Relaxed structures: ZnPbO3

The Zn and Pb atoms of ZnPbO3 were arranged in different patterns on the sites that they share. All patterns used one cell of 20 atoms with 8 of these sites, and the atoms and the lattice relaxed.

ZnPbO3 (R3c), relaxed in HSE06:
{"group": "R3c", "cell": {"a": 5.411, "c": 14.378}, "sites": [["O", "18b", 0.0375, 0.3618, 0.2731], ["Pb", "6a", 0, 0, 0.0007], ["Zn", "6a", 0, 0, 0.2181]]}

ZnPbO3 (R3c), relaxed in r2SCAN+rVV10:
{"group": "R3c", "cell": {"a": 5.417, "c": 14.261}, "sites": [["O", "18b", 0.0431, 0.3596, 0.2742], ["Pb", "6a", 0, 0, 0.4984], ["Zn", "6a", 0, 0, 0.2169]]}

ZnPbO3 (R32), R32 order with 71% unlike pairs, relaxed in HSE06:
{"group": "R32", "cell": {"a": 5.401, "c": 14.58}, "sites": [["O", "9d", 0, 0.3021, 0], ["O", "9e", 0, 0.7058, 0.5], ["Pb", "6c", 0, 0, 0.105], ["Zn", "6c", 0, 0, 0.3872]]}

ZnPbO3 (R32), R32 order with 71% unlike pairs, relaxed in PBEsol:
{"group": "R32", "cell": {"a": 5.417, "c": 14.557}, "sites": [["O", "9d", 0, 0.3068, 0], ["O", "9e", 0, 0.7149, 0.5], ["Pb", "6c", 0, 0, 0.1057], ["Zn", "6c", 0, 0, 0.3874]]}

ZnPbO3 (R32), R32 order with 71% unlike pairs, relaxed in r2SCAN:
{"group": "R32", "cell": {"a": 5.415, "c": 14.572}, "sites": [["O", "9d", 0, 0.7117, 0], ["O", "9e", 0, 0.3057, 0.5], ["Pb", "6c", 0, 0, 0.3946], ["Zn", "6c", 0, 0, 0.1124]]}

ZnPbO3 (R-3), relaxed in HSE06:
{"group": "R-3", "cell": {"a": 5.446, "c": 14.282}, "sites": [["O", "18f", 0.0048, 0.3015, 0.2506], ["Pb", "6c", 0, 0, 0.1426], ["Zn", "6c", 0, 0, 0.3607]]}

ZnPbO3 (R-3), relaxed in PBEsol:
{"group": "R-3", "cell": {"a": 5.463, "c": 14.239}, "sites": [["O", "18f", 0.0098, 0.7076, 0.7524], ["Pb", "6c", 0, 0, 0.3591], ["Zn", "6c", 0, 0, 0.1402]]}

ZnPbO3 (R32), R32 order with 57% unlike pairs, relaxed in HSE06:
{"group": "R32", "cell": {"a": 5.414, "c": 28.976}, "sites": [["O", "9d", 0, 0.6976, 0], ["O", "9e", 0, 0.7028, 0.5], ["O", "18f", 0.0144, 0.3129, 0.7499], ["Pb", "6c", 0, 0, 0.299], ["Pb", "6c", 0, 0, 0.4456], ["Zn", "6c", 0, 0, 0.0525], ["Zn", "6c", 0, 0, 0.1862]]}

ZnPbO3 (R32), R32 order with 57% unlike pairs, relaxed in PBEsol:
{"group": "R32", "cell": {"a": 5.432, "c": 28.974}, "sites": [["O", "9d", 0, 0.6987, 0], ["O", "9e", 0, 0.7057, 0.5], ["O", "18f", 0.0179, 0.3737, 0.9174], ["Pb", "6c", 0, 0, 0.0546], ["Pb", "6c", 0, 0, 0.2007], ["Zn", "6c", 0, 0, 0.3135], ["Zn", "6c", 0, 0, 0.4472]]}

ZnPbO3 (R32), R32 order with 57% unlike pairs, relaxed in r2SCAN:
{"group": "R32", "cell": {"a": 5.43, "c": 28.994}, "sites": [["O", "9d", 0, 0.6998, 0], ["O", "9e", 0, 0.7026, 0.5], ["O", "18f", 0.0178, 0.3713, 0.9171], ["Pb", "6c", 0, 0, 0.0546], ["Pb", "6c", 0, 0, 0.201], ["Zn", "6c", 0, 0, 0.314], ["Zn", "6c", 0, 0, 0.4475]]}

ZnPbO3 (R32), R32 order with 57% unlike pairs, relaxed in r2SCAN+rVV10:
{"group": "R32", "cell": {"a": 5.417, "c": 28.828}, "sites": [["O", "9d", 0, 0.6998, 0], ["O", "9e", 0, 0.7033, 0.5], ["O", "18f", 0.018, 0.3723, 0.9173], ["Pb", "6c", 0, 0, 0.0547], ["Pb", "6c", 0, 0, 0.2009], ["Zn", "6c", 0, 0, 0.3138], ["Zn", "6c", 0, 0, 0.4473]]}
